Relaxed structures: BiSbSeTe2

Sheets with different numbers of (001) layers were taken from layered BiSbSeTe2, stacked as in the bulk. Indices refer to the conventional cell of the ordered crystal (P2/m). On the hexagonal axes of the simpler crystal in which Sb and Bi aren't told apart, (001) is of the type {0001}. Each sheet stands free in vacuum, and its atoms and in-plane lattice relaxed.

BiSbSeTe2 (P2/m), relaxed in r2SCAN+D3(BJ) (VASP):
{"group": "P2/m", "cell": {"a": 7.368, "b": 4.244, "c": 10.569, "beta": 103.25}, "sites": [["Bi", "2n", 0.3906, 0.5, 0.6773], ["Sb", "2m", 0.1063, 0, 0.3244], ["Se", "1f", 0, 0.5, 0.5], ["Se", "1g", 0.5, 0, 0.5], ["Te", "2m", 0.2722, 0, 0.8485], ["Te", "2n", 0.2119, 0.5, 0.157]]}

BiSbSeTe2 (P2/m), relaxed in rev-vdW-DF2 (VASP):
{"group": "P2/m", "cell": {"a": 7.416, "b": 4.273, "c": 10.436, "beta": 103.45}, "sites": [["Bi", "2n", 0.3916, 0.5, 0.6809], ["Sb", "2m", 0.1062, 0, 0.3223], ["Se", "1f", 0, 0.5, 0.5], ["Se", "1g", 0.5, 0, 0.5], ["Te", "2m", 0.2742, 0, 0.8561], ["Te", "2n", 0.2103, 0.5, 0.1501]]}

A sheet of BiSbSeTe2 (P2/m), 1 layer, relaxed in r2SCAN+D3(BJ) (VASP):
10
Lattice="7.3522 0 0 0 4.2331 0 0 0 20.2382" pbc="T T F"
Te 4.991 0 6.526
Te 1.184 2.117 6.569
Sb 0.003 0 8.297
Bi 3.705 2.117 8.288
Se 2.472 0 10.119
Se 6.149 2.117 10.119
Sb 4.942 0 11.941
Bi 1.239 2.117 11.95
Te 7.306 0 13.712
Te 3.761 2.117 13.669

A sheet of BiSbSeTe2 (P2/m), 1 layer, relaxed in rev-vdW-DF2 (VASP):
10
Lattice="7.3751 0 0 0 4.247 0 0 0 20.2382" pbc="T T F"
Te 5.01 0 6.496
Te 1.186 2.124 6.541
Sb 0.007 0 8.299
Bi 3.716 2.124 8.271
Se 2.48 0 10.119
Se 6.168 2.123 10.119
Sb 4.953 0 11.939
Bi 1.244 2.124 11.967
Te 7.325 0 13.742
Te 3.775 2.123 13.697

A sheet of BiSbSeTe2 (P2/m), 2 layers, relaxed in r2SCAN+D3(BJ) (VASP):
20
Lattice="7.3604 0 0 0 4.2391 0 0 0 30.384" pbc="T T F"
Te 5.028 0 6.489
Te 1.215 2.12 6.533
Bi 3.742 2.12 8.248
Sb 0.034 0 8.255
Se 2.508 0 10.079
Se 6.184 2.12 10.074
Sb 4.975 0 11.884
Bi 1.269 2.12 11.903
Te 3.792 2.12 13.612
Te 7.346 0 13.67
Te 2.554 0 16.714
Te 6.109 2.12 16.772
Sb 4.925 0 18.5
Bi 1.271 2.12 18.481
Se 0.032 0 20.305
Se 3.717 2.12 20.31
Sb 2.506 0 22.129
Bi 6.159 2.12 22.136
Te 4.872 0 23.895
Te 1.325 2.12 23.851

A sheet of BiSbSeTe2 (P2/m), 2 layers, relaxed in rev-vdW-DF2 (VASP):
20
Lattice="7.3948 0.0001 0 0.0001 4.2613 0 0 0 30.384" pbc="T T F"
Te 5.05 0 6.538
Te 1.211 2.131 6.585
Sb 0.032 0 8.334
Bi 3.752 2.131 8.305
Se 6.206 2.131 10.149
Se 2.516 0 10.152
Sb 4.991 0 11.96
Bi 1.271 2.131 11.987
Te 3.802 2.131 13.717
Te 7.379 0 13.779
Te 2.567 0 16.605
Te 6.145 2.13 16.667
Sb 4.956 0 18.424
Bi 1.281 2.13 18.397
Se 0.036 0 20.232
Se 3.741 2.13 20.235
Sb 2.52 0 22.05
Bi 6.195 2.131 22.079
Te 4.897 0 23.846
Te 1.341 2.13 23.799
